Relaxed structures: Sr2Mo12PS15

A second P atom was put on S sites at different distances from the first, in P-doped SrMo6S8. All runs used one cell of 30 atoms, in which the atoms and the lattice relaxed.

Sr2Mo12PS15 (R3), relaxed in r2SCAN:
{"group": "R3", "cell": {"a": 9.264, "c": 23.409}, "sites": [["Mo", "9b", 0.0117, 0.8412, 0.2973], ["Mo", "9b", 0.0137, 0.8426, 0.7976], ["Mo", "9b", 0.1699, 0.0119, 0.2031], ["Mo", "9b", 0.1699, 0.013, 0.7022], ["P", "3a", 0, 0, 0.8774], ["S", "3a", 0, 0, 0.1244], ["S", "3a", 0, 0, 0.3763], ["S", "3a", 0, 0, 0.6232], ["S", "9b", 0.0102, 0.6361, 0.374], ["S", "9b", 0.0104, 0.6403, 0.8759], ["S", "9b", 0.0408, 0.3434, 0.4571], ["S", "9b", 0.0415, 0.3432, 0.9585], ["Sr", "3a", 0, 0, 0.0023], ["Sr", "3a", 0, 0, 0.4995]]}

Sr2Mo12PS15 (R3), relaxed in PBEsol:
{"group": "R3", "cell": {"a": 9.051, "c": 23.16}, "sites": [["Mo", "9b", 0.0138, 0.837, 0.2993], ["Mo", "9b", 0.0151, 0.8375, 0.7993], ["Mo", "9b", 0.1705, 0.4906, 0.8677], ["Mo", "9b", 0.1712, 0.4904, 0.3668], ["P", "3a", 0, 0, 0.8786], ["S", "3a", 0, 0, 0.1232], ["S", "3a", 0, 0, 0.3775], ["S", "3a", 0, 0, 0.6218], ["S", "9b", 0.0084, 0.6364, 0.3754], ["S", "9b", 0.0086, 0.6407, 0.877], ["S", "9b", 0.0382, 0.3408, 0.4564], ["S", "9b", 0.0394, 0.3409, 0.9571], ["Sr", "3a", 0, 0, 0.0021], ["Sr", "3a", 0, 0, 0.4996]]}

SrMo6PS7 (P1), close pair, relaxed in r2SCAN:
30
Lattice="-9.2755 -0.0714 -0.0162 4.5761 -7.9073 0.028 4.6311 -2.6319 7.8166" pbc="T T T"
Mo -5.557 -4.055 0.795
Mo -3.181 -2.814 0.877
Mo -5.362 -1.363 0.855
S -3.049 -0.382 0.932
S 0.035 -5.359 1.033
S -3.381 -5.276 0.978
S 1.763 -2.414 1.02
P 3.313 -5.258 2.736
P 4.431 -7.832 2.888
S -1.791 -2.905 2.911
S -1.352 -8.045 2.963
Mo -3.819 -1.398 3.033
Mo -6.158 -2.608 3.081
Mo -3.93 -4.074 3.193
Sr -0.124 -5.321 3.936
Mo 3.681 -9.124 4.708
Mo 6.034 -7.952 4.76
Mo 3.87 -6.365 4.765
S 1.185 -2.57 4.814
S 1.739 -7.612 4.923
S -4.616 -2.6 4.914
S -3.107 -5.595 4.999
S 7.429 -8.19 6.842
S -0.055 -5.361 6.817
S -1.604 -2.365 6.816
S 3.406 -5.307 6.929
Mo 5.255 -9.304 6.959
Mo 3.109 -7.806 6.994
Mo 5.467 -6.656 7.073
Sr 0.012 -10.573 7.785

SrMo6PS7 (P1), close pair, relaxed in PBEsol:
30
Lattice="-9.0901 -0.0791 0.004 4.4767 -7.728 0.0255 4.519 -2.5766 7.7488" pbc="T T T"
Mo -5.478 -3.994 0.755
Mo -3.073 -2.76 0.849
Mo -5.259 -1.288 0.825
S 1.51 -8.073 0.991
S -3.337 -5.186 1.015
S -0.003 -5.217 1.049
S 1.723 -2.35 1.039
P 3.186 -5.183 2.687
P 4.369 -7.701 2.849
S -1.335 -7.859 2.929
S -1.738 -2.851 2.878
Mo -6.07 -2.568 3.098
Mo -3.711 -1.346 3.054
Mo -3.848 -4.028 3.172
Sr -0.094 -5.202 3.902
Mo 3.55 -8.956 4.669
Mo 5.948 -7.782 4.664
Mo 3.761 -6.228 4.738
S 1.164 -2.535 4.792
S 1.649 -7.447 4.917
S -4.521 -2.56 4.897
S -3.037 -5.471 4.99
S -1.83 -8.069 6.734
S -0.065 -5.233 6.75
S -1.624 -2.325 6.754
Mo 5.13 -9.127 6.929
S 3.298 -5.179 6.874
Mo 2.969 -7.627 6.979
Mo 5.363 -6.46 7.048
Sr -0.06 -10.341 7.737

SrMo6PS7 (P1), middle pair, relaxed in r2SCAN:
30
Lattice="-9.3039 -0.0585 -0.0524 4.601 -7.8927 0.0132 4.6799 -2.5985 7.8064" pbc="T T T"
Mo -5.538 -3.931 0.784
Mo -3.14 -2.742 0.781
Mo -5.333 -1.227 0.771
S -3.457 -5.239 0.915
S -7.486 -2.41 0.901
S 1.541 -8.199 1.029
S -0.005 -5.204 1.034
S -1.272 -7.96 2.912
P 4.641 -8.003 2.886
S 3.037 -4.985 2.912
S -1.814 -2.872 2.859
Mo -3.999 -4.005 2.997
Mo -6.171 -2.549 3.009
Mo -3.791 -1.362 3.093
Sr -0.04 -5.232 3.902
Mo 3.645 -9.221 4.652
Mo 6.12 -8.009 4.74
Mo 3.947 -6.556 4.784
S -3.05 -5.619 4.837
S 1.758 -7.656 4.923
S -4.66 -2.662 4.862
S 1.244 -2.575 4.864
P -1.416 -2.43 6.676
S 7.496 -8.103 6.848
S 0.006 -5.297 6.763
S 3.429 -5.304 6.868
Mo 3.115 -7.767 7.025
Mo 5.494 -6.603 6.973
Mo 5.345 -9.271 7.069
Sr -0.007 -10.527 7.724

SrMo6PS7 (P1), middle pair, relaxed in PBEsol:
30
Lattice="-9.0689 -0.0523 -0.0318 4.4892 -7.7803 0.0272 4.5464 -2.587 7.7439" pbc="T T T"
Mo -5.422 -3.891 0.779
Mo -3.007 -2.716 0.756
Mo -5.227 -1.191 0.761
S -3.352 -5.165 0.954
S 1.726 -2.313 0.996
S 1.529 -8.095 1.059
S 0.024 -5.138 1.053
P 4.462 -7.823 2.845
S -1.741 -2.842 2.822
S -1.277 -7.866 2.9
S 2.914 -4.904 2.88
Mo -3.878 -4.005 3.033
Mo -6.076 -2.523 3.049
Mo -3.671 -1.341 3.104
Sr -0.046 -5.181 3.886
Mo 3.558 -9.123 4.617
Mo 6 -7.921 4.72
Mo 3.841 -6.417 4.681
S -2.957 -5.535 4.841
S 1.695 -7.553 4.904
S -4.549 -2.654 4.858
S 1.201 -2.564 4.874
P -1.443 -2.419 6.626
S -0.011 -5.225 6.714
S -1.739 -8.075 6.762
S 3.325 -5.251 6.779
Mo 5.22 -9.19 7.047
Mo 2.996 -7.671 7.002
Mo 5.388 -6.501 6.961
Sr -4.487 -2.631 7.665

SrMo6PS7 (R-3), far pair, relaxed in r2SCAN:
{"group": "R-3", "cell": {"a": 9.234, "c": 23.581}, "sites": [["Mo", "18f", 0.0106, 0.8405, 0.0469], ["Mo", "18f", 0.0137, 0.8437, 0.5483], ["P", "6c", 0, 0, 0.3722], ["S", "6c", 0, 0, 0.1251], ["S", "18f", 0.0099, 0.6377, 0.1255], ["S", "18f", 0.0102, 0.6406, 0.626], ["Sr", "6c", 0, 0, 0.2472]]}

SrMo6PS7 (R-3), far pair, relaxed in PBEsol:
{"group": "R-3", "cell": {"a": 9.02, "c": 23.346}, "sites": [["Mo", "18f", 0.012, 0.1759, 0.5487], ["Mo", "18f", 0.0147, 0.1762, 0.0497], ["P", "6c", 0, 0, 0.1292], ["S", "6c", 0, 0, 0.3738], ["S", "18f", 0.0073, 0.3695, 0.6266], ["S", "18f", 0.0075, 0.3671, 0.1273], ["Sr", "6c", 0, 0, 0.2527]]}
